Relaxed structures: NiAuSn

A uniaxial stress strained NiAuSn along [100]. Positive strain is tensile. The atoms and the rest of the lattice relaxed, so that the only stress is the imposed one.

NiAuSn (I4/mmm), relaxed in r2SCAN+rVV10 (our DFT code):
{"group": "I4/mmm", "cell": {"a": 4.037, "c": 12.522}, "sites": [["Au", "4e", 0, 0, 0.1371], ["Ni", "4c", 0, 0.5, 0], ["Sn", "4e", 0, 0, 0.3562]]}

NiAuSn (I4/mmm), relaxed in LDA (SIESTA):
{"group": "I4/mmm", "cell": {"a": 4.007, "c": 12.437}, "sites": [["Au", "4e", 0, 0, 0.1338], ["Ni", "4c", 0, 0.5, 0], ["Sn", "4e", 0, 0, 0.3541]]}

NiAuSn (I4/mmm), -1.5% uniaxial strain along [100], relaxed in r2SCAN (our DFT code):
{"group": "Immm", "cell": {"a": 4.001, "b": 4.087, "c": 12.61}, "sites": [["Au", "4i", 0, 0, 0.1373], ["Ni", "2b", 0, 0.5, 0.5], ["Ni", "2d", 0, 0.5, 0], ["Sn", "4i", 0, 0, 0.3563]]}

NiAuSn (I4/mmm), -1.5% uniaxial strain along [100], relaxed in PBEsol (our DFT code):
{"group": "Immm", "cell": {"a": 3.972, "b": 4.058, "c": 12.574}, "sites": [["Au", "4i", 0, 0, 0.1365], ["Ni", "2b", 0, 0.5, 0.5], ["Ni", "2d", 0, 0.5, 0], ["Sn", "4i", 0, 0, 0.3548]]}

NiAuSn (I4/mmm), -1.5% uniaxial strain along [100], relaxed in r2SCAN+rVV10 (our DFT code):
{"group": "Immm", "cell": {"a": 3.976, "b": 4.062, "c": 12.578}, "sites": [["Au", "4i", 0, 0, 0.1375], ["Ni", "2b", 0, 0.5, 0.5], ["Ni", "2d", 0, 0.5, 0], ["Sn", "4i", 0, 0, 0.3558]]}

NiAuSn (I4/mmm), -1.5% uniaxial strain along [100], relaxed in HSE06 (our DFT code):
{"group": "Immm", "cell": {"a": 3.999, "b": 4.088, "c": 12.602}, "sites": [["Au", "4i", 0, 0, 0.1395], ["Ni", "2b", 0, 0.5, 0.5], ["Ni", "2d", 0, 0.5, 0], ["Sn", "4i", 0, 0, 0.3587]]}

NiAuSn (I4/mmm), -1.5% uniaxial strain along [100], relaxed in LDA (SIESTA):
{"group": "Immm", "cell": {"a": 3.947, "b": 4.036, "c": 12.488}, "sites": [["Au", "4i", 0, 0, 0.1342], ["Ni", "2b", 0, 0.5, 0.5], ["Ni", "2d", 0, 0.5, 0], ["Sn", "4i", 0, 0, 0.3537]]}

NiAuSn (I4/mmm), -0.75% uniaxial strain along [100], relaxed in r2SCAN (our DFT code):
{"group": "Immm", "cell": {"a": 4.032, "b": 4.074, "c": 12.581}, "sites": [["Au", "4i", 0, 0, 0.1371], ["Ni", "2b", 0, 0.5, 0.5], ["Ni", "2d", 0, 0.5, 0], ["Sn", "4i", 0, 0, 0.3565]]}

NiAuSn (I4/mmm), -0.75% uniaxial strain along [100], relaxed in PBEsol (our DFT code):
{"group": "Immm", "cell": {"a": 4.003, "b": 4.045, "c": 12.544}, "sites": [["Au", "4i", 0, 0, 0.1363], ["Ni", "2b", 0, 0.5, 0.5], ["Ni", "2d", 0, 0.5, 0], ["Sn", "4i", 0, 0, 0.355]]}

NiAuSn (I4/mmm), -0.75% uniaxial strain along [100], relaxed in r2SCAN+rVV10 (our DFT code):
{"group": "Immm", "cell": {"a": 4.007, "b": 4.049, "c": 12.549}, "sites": [["Au", "4i", 0, 0, 0.1373], ["Ni", "2b", 0, 0.5, 0.5], ["Ni", "2d", 0, 0.5, 0], ["Sn", "4i", 0, 0, 0.356]]}

NiAuSn (I4/mmm), -0.75% uniaxial strain along [100], relaxed in HSE06 (our DFT code):
{"group": "Immm", "cell": {"a": 4.029, "b": 4.075, "c": 12.572}, "sites": [["Au", "4i", 0, 0, 0.1392], ["Ni", "2b", 0, 0.5, 0.5], ["Ni", "2d", 0, 0.5, 0], ["Sn", "4i", 0, 0, 0.3589]]}

NiAuSn (I4/mmm), -0.75% uniaxial strain along [100], relaxed in LDA (SIESTA):
{"group": "Immm", "cell": {"a": 3.977, "b": 4.022, "c": 12.461}, "sites": [["Au", "4i", 0, 0, 0.134], ["Ni", "2b", 0, 0.5, 0.5], ["Ni", "2d", 0, 0.5, 0], ["Sn", "4i", 0, 0, 0.354]]}

NiAuSn (I4/mmm), +0.75% uniaxial strain along [100], relaxed in r2SCAN (our DFT code):
{"group": "Immm", "cell": {"a": 4.05, "b": 4.093, "c": 12.528}, "sites": [["Au", "4i", 0, 0, 0.1367], ["Ni", "2b", 0, 0.5, 0.5], ["Ni", "2d", 0, 0.5, 0], ["Sn", "4i", 0, 0, 0.3568]]}

NiAuSn (I4/mmm), +0.75% uniaxial strain along [100], relaxed in PBEsol (our DFT code):
{"group": "Immm", "cell": {"a": 4.02, "b": 4.063, "c": 12.492}, "sites": [["Au", "4i", 0, 0, 0.136], ["Ni", "2b", 0, 0.5, 0.5], ["Ni", "2d", 0, 0.5, 0], ["Sn", "4i", 0, 0, 0.3553]]}

NiAuSn (I4/mmm), +0.75% uniaxial strain along [100], relaxed in r2SCAN+rVV10 (our DFT code):
{"group": "Immm", "cell": {"a": 4.025, "b": 4.067, "c": 12.496}, "sites": [["Au", "4i", 0, 0, 0.137], ["Ni", "2b", 0, 0.5, 0.5], ["Ni", "2d", 0, 0.5, 0], ["Sn", "4i", 0, 0, 0.3563]]}

NiAuSn (I4/mmm), +0.75% uniaxial strain along [100], relaxed in HSE06 (our DFT code):
{"group": "Immm", "cell": {"a": 4.044, "b": 4.09, "c": 12.528}, "sites": [["Au", "4i", 0, 0, 0.1389], ["Ni", "2b", 0, 0.5, 0.5], ["Ni", "2d", 0, 0.5, 0], ["Sn", "4i", 0, 0, 0.3592]]}

NiAuSn (I4/mmm), +0.75% uniaxial strain along [100], relaxed in LDA (SIESTA):
{"group": "Immm", "cell": {"a": 3.993, "b": 4.037, "c": 12.416}, "sites": [["Au", "4i", 0, 0, 0.1336], ["Ni", "2b", 0, 0.5, 0.5], ["Ni", "2d", 0, 0.5, 0], ["Sn", "4i", 0, 0, 0.3542]]}

NiAuSn (I4/mmm), +1.5% uniaxial strain along [100], relaxed in r2SCAN (our DFT code):
{"group": "Immm", "cell": {"a": 4.04, "b": 4.123, "c": 12.502}, "sites": [["Au", "4i", 0, 0, 0.1365], ["Ni", "2b", 0, 0.5, 0.5], ["Ni", "2d", 0, 0.5, 0], ["Sn", "4i", 0, 0, 0.3569]]}

NiAuSn (I4/mmm), +1.5% uniaxial strain along [100], relaxed in PBEsol (our DFT code):
{"group": "Immm", "cell": {"a": 4.008, "b": 4.093, "c": 12.468}, "sites": [["Au", "4i", 0, 0, 0.1358], ["Ni", "2b", 0, 0.5, 0.5], ["Ni", "2d", 0, 0.5, 0], ["Sn", "4i", 0, 0, 0.3555]]}

NiAuSn (I4/mmm), +1.5% uniaxial strain along [100], relaxed in r2SCAN+rVV10 (our DFT code):
{"group": "Immm", "cell": {"a": 4.013, "b": 4.097, "c": 12.471}, "sites": [["Au", "4i", 0, 0, 0.1368], ["Ni", "2b", 0, 0.5, 0.5], ["Ni", "2d", 0, 0.5, 0], ["Sn", "4i", 0, 0, 0.3565]]}

NiAuSn (I4/mmm), +1.5% uniaxial strain along [100], relaxed in HSE06 (our DFT code):
{"group": "Immm", "cell": {"a": 4.03, "b": 4.12, "c": 12.509}, "sites": [["Au", "4i", 0, 0, 0.1387], ["Ni", "2b", 0, 0.5, 0.5], ["Ni", "2d", 0, 0.5, 0], ["Sn", "4i", 0, 0, 0.3592]]}

NiAuSn (I4/mmm), +1.5% uniaxial strain along [100], relaxed in LDA (SIESTA):
{"group": "Immm", "cell": {"a": 3.98, "b": 4.067, "c": 12.395}, "sites": [["Au", "4i", 0, 0, 0.1335], ["Ni", "2b", 0, 0.5, 0.5], ["Ni", "2d", 0, 0.5, 0], ["Sn", "4i", 0, 0, 0.3543]]}

NiAuSn (I4/mmm), +1.5% uniaxial strain along [100], other dimensions held, relaxed in r2SCAN (our DFT code):
{"group": "Immm", "cell": {"a": 4.062, "b": 4.123, "c": 12.554}, "sites": [["Au", "4i", 0, 0, 0.1362], ["Ni", "2b", 0, 0.5, 0.5], ["Ni", "2d", 0, 0.5, 0], ["Sn", "4i", 0, 0, 0.3569]]}

NiAuSn (I4/mmm), +1.5% uniaxial strain along [100], other dimensions held, relaxed in PBEsol (our DFT code):
{"group": "Immm", "cell": {"a": 4.033, "b": 4.093, "c": 12.517}, "sites": [["Au", "4i", 0, 0, 0.1355], ["Ni", "2b", 0, 0.5, 0.5], ["Ni", "2d", 0, 0.5, 0], ["Sn", "4i", 0, 0, 0.3555]]}

NiAuSn (I4/mmm), +1.5% uniaxial strain along [100], other dimensions held, relaxed in r2SCAN+rVV10 (our DFT code):
{"group": "Immm", "cell": {"a": 4.037, "b": 4.097, "c": 12.522}, "sites": [["Au", "4i", 0, 0, 0.1365], ["Ni", "2b", 0, 0.5, 0.5], ["Ni", "2d", 0, 0.5, 0], ["Sn", "4i", 0, 0, 0.3565]]}

NiAuSn (I4/mmm), +1.5% uniaxial strain along [100], other dimensions held, relaxed in HSE06 (our DFT code):
{"group": "Immm", "cell": {"a": 4.059, "b": 4.12, "c": 12.549}, "sites": [["Au", "4i", 0, 0, 0.1385], ["Ni", "2b", 0, 0.5, 0.5], ["Ni", "2d", 0, 0.5, 0], ["Sn", "4i", 0, 0, 0.3594]]}

NiAuSn (I4/mmm), +1.5% uniaxial strain along [100], other dimensions held, relaxed in LDA (SIESTA):
{"group": "Immm", "cell": {"a": 4.007, "b": 4.067, "c": 12.437}, "sites": [["Au", "4i", 0, 0, 0.1331], ["Ni", "2b", 0, 0.5, 0.5], ["Ni", "2d", 0, 0.5, 0], ["Sn", "4i", 0, 0, 0.3543]]}
